Relaxed structures: Cd3HgS4

In Cd3HgS4, every S atom was replaced by Se or Te. Each began in the structure of Cd3HgS4, and the atoms and the lattice relaxed within its symmetry.

Cd3HgS4 (R3m), relaxed in SG4 (VASP):
{"group": "R3m", "cell": {"a": 4.137, "c": 40.457}, "sites": [["Cd", "3a", 0, 0, 0.0001], ["Cd", "3a", 0, 0, 0.4996], ["Cd", "3a", 0, 0, 0.7499], ["Hg", "3a", 0, 0, 0.2502], ["S", "3a", 0, 0, 0.0627], ["S", "3a", 0, 0, 0.313], ["S", "3a", 0, 0, 0.5621], ["S", "3a", 0, 0, 0.8124]]}

Cd3HgS4 (R3m), relaxed in LDA (VASP):
{"group": "R3m", "cell": {"a": 4.096, "c": 40.059}, "sites": [["Cd", "3a", 0, 0, 0.0002], ["Cd", "3a", 0, 0, 0.4995], ["Cd", "3a", 0, 0, 0.7499], ["Hg", "3a", 0, 0, 0.2502], ["S", "3a", 0, 0, 0.0627], ["S", "3a", 0, 0, 0.3132], ["S", "3a", 0, 0, 0.5619], ["S", "3a", 0, 0, 0.8124]]}

Cd3HgS4 (R3m), relaxed in r2SCAN+D3(BJ)-ATM (our DFT code):
{"group": "R3m", "cell": {"a": 4.151, "c": 40.606}, "sites": [["Cd", "3a", 0, 0, 0.2501], ["Cd", "3a", 0, 0, 0.5005], ["Cd", "3a", 0, 0, 0.9999], ["Hg", "3a", 0, 0, 0.7498], ["S", "3a", 0, 0, 0.1876], ["S", "3a", 0, 0, 0.438], ["S", "3a", 0, 0, 0.6869], ["S", "3a", 0, 0, 0.9373]]}

Cd3HgS4 (R3m), relaxed in r2SCAN0 (our DFT code):
{"group": "R3m", "cell": {"a": 4.15, "c": 40.614}, "sites": [["Cd", "3a", 0, 0, 0.2501], ["Cd", "3a", 0, 0, 0.5003], ["Cd", "3a", 0, 0, 0], ["Hg", "3a", 0, 0, 0.7498], ["S", "3a", 0, 0, 0.1876], ["S", "3a", 0, 0, 0.4378], ["S", "3a", 0, 0, 0.6871], ["S", "3a", 0, 0, 0.9374]]}

Cd3HgSe4 (R3m), relaxed in LDA (VASP):
{"group": "R3m", "cell": {"a": 4.274, "c": 41.796}, "sites": [["Cd", "3a", 0, 0, 0.0002], ["Cd", "3a", 0, 0, 0.4995], ["Cd", "3a", 0, 0, 0.7499], ["Hg", "3a", 0, 0, 0.2502], ["Se", "3a", 0, 0, 0.0627], ["Se", "3a", 0, 0, 0.3131], ["Se", "3a", 0, 0, 0.562], ["Se", "3a", 0, 0, 0.8124]]}

Cd3HgSe4 (R3m), relaxed in r2SCAN+D3(BJ)-ATM (our DFT code):
{"group": "R3m", "cell": {"a": 4.33, "c": 42.353}, "sites": [["Cd", "3a", 0, 0, 0.2501], ["Cd", "3a", 0, 0, 0.5004], ["Cd", "3a", 0, 0, 0.9999], ["Hg", "3a", 0, 0, 0.7498], ["Se", "3a", 0, 0, 0.1876], ["Se", "3a", 0, 0, 0.438], ["Se", "3a", 0, 0, 0.6869], ["Se", "3a", 0, 0, 0.9373]]}

Cd3HgSe4 (R3m), relaxed in r2SCAN0 (our DFT code):
{"group": "R3m", "cell": {"a": 4.325, "c": 42.351}, "sites": [["Cd", "3a", 0, 0, 0], ["Cd", "3a", 0, 0, 0.4997], ["Cd", "3a", 0, 0, 0.7499], ["Hg", "3a", 0, 0, 0.2502], ["Se", "3a", 0, 0, 0.0626], ["Se", "3a", 0, 0, 0.3129], ["Se", "3a", 0, 0, 0.5623], ["Se", "3a", 0, 0, 0.8125]]}

Cd3HgTe4 (R3m), relaxed in SG4 (VASP):
{"group": "R3m", "cell": {"a": 4.599, "c": 44.97}, "sites": [["Cd", "3a", 0, 0, 0.4999], ["Cd", "3a", 0, 0, 0.75], ["Cd", "3a", 0, 0, 0], ["Hg", "3a", 0, 0, 0.25], ["Te", "3a", 0, 0, 0.0626], ["Te", "3a", 0, 0, 0.3127], ["Te", "3a", 0, 0, 0.5624], ["Te", "3a", 0, 0, 0.8125]]}

Cd3HgTe4 (R3m), relaxed in LDA (VASP):
{"group": "R3m", "cell": {"a": 4.551, "c": 44.495}, "sites": [["Cd", "3a", 0, 0, 0], ["Cd", "3a", 0, 0, 0.4998], ["Cd", "3a", 0, 0, 0.75], ["Hg", "3a", 0, 0, 0.25], ["Te", "3a", 0, 0, 0.0626], ["Te", "3a", 0, 0, 0.3128], ["Te", "3a", 0, 0, 0.5623], ["Te", "3a", 0, 0, 0.8125]]}

Cd3HgTe4 (R3m), relaxed in r2SCAN+D3(BJ)-ATM (our DFT code):
{"group": "R3m", "cell": {"a": 4.62, "c": 45.189}, "sites": [["Cd", "3a", 0, 0, 0.4999], ["Cd", "3a", 0, 0, 0.75], ["Cd", "3a", 0, 0, 0.9999], ["Hg", "3a", 0, 0, 0.25], ["Te", "3a", 0, 0, 0.0626], ["Te", "3a", 0, 0, 0.3127], ["Te", "3a", 0, 0, 0.5624], ["Te", "3a", 0, 0, 0.8125]]}

Cd3HgTe4 (R3m), relaxed in r2SCAN0 (our DFT code):
{"group": "R3m", "cell": {"a": 4.615, "c": 45.208}, "sites": [["Cd", "3a", 0, 0, 0.5], ["Cd", "3a", 0, 0, 0.75], ["Cd", "3a", 0, 0, 0.9998], ["Hg", "3a", 0, 0, 0.25], ["Te", "3a", 0, 0, 0.0625], ["Te", "3a", 0, 0, 0.3125], ["Te", "3a", 0, 0, 0.5626], ["Te", "3a", 0, 0, 0.8126]]}

Cd3HgTe4 (R3m), relaxed in AM05 (SIESTA):
{"group": "R3m", "cell": {"a": 4.592, "c": 45.046}, "sites": [["Cd", "3a", 0, 0, 0.0002], ["Cd", "3a", 0, 0, 0.5], ["Cd", "3a", 0, 0, 0.7501], ["Hg", "3a", 0, 0, 0.2498], ["Te", "3a", 0, 0, 0.0626], ["Te", "3a", 0, 0, 0.3123], ["Te", "3a", 0, 0, 0.5624], ["Te", "3a", 0, 0, 0.8125]]}

Cd3HgSe4 (R3m), held on the lattice of Cd3HgS4, relaxed in LDA (VASP):
{"group": "R3m", "cell": {"a": 4.096, "c": 40.059}, "sites": [["Cd", "3a", 0, 0, 0.0003], ["Cd", "3a", 0, 0, 0.4993], ["Cd", "3a", 0, 0, 0.7499], ["Hg", "3a", 0, 0, 0.2504], ["Se", "3a", 0, 0, 0.0628], ["Se", "3a", 0, 0, 0.3133], ["Se", "3a", 0, 0, 0.5617], ["Se", "3a", 0, 0, 0.8124]]}

Cd3HgSe4 (R3m), held on the lattice of Cd3HgS4, relaxed in r2SCAN+D3(BJ)-ATM (our DFT code):
{"group": "R3m", "cell": {"a": 4.151, "c": 40.606}, "sites": [["Cd", "3a", 0, 0, 0.0002], ["Cd", "3a", 0, 0, 0.4994], ["Cd", "3a", 0, 0, 0.7499], ["Hg", "3a", 0, 0, 0.2503], ["Se", "3a", 0, 0, 0.0627], ["Se", "3a", 0, 0, 0.3132], ["Se", "3a", 0, 0, 0.5619], ["Se", "3a", 0, 0, 0.8124]]}

Cd3HgSe4 (R3m), held on the lattice of Cd3HgS4, relaxed in r2SCAN0 (our DFT code):
{"group": "R3m", "cell": {"a": 4.15, "c": 40.615}, "sites": [["Cd", "3a", 0, 0, 0.0001], ["Cd", "3a", 0, 0, 0.4996], ["Cd", "3a", 0, 0, 0.7499], ["Hg", "3a", 0, 0, 0.2502], ["Se", "3a", 0, 0, 0.0626], ["Se", "3a", 0, 0, 0.313], ["Se", "3a", 0, 0, 0.5621], ["Se", "3a", 0, 0, 0.8124]]}
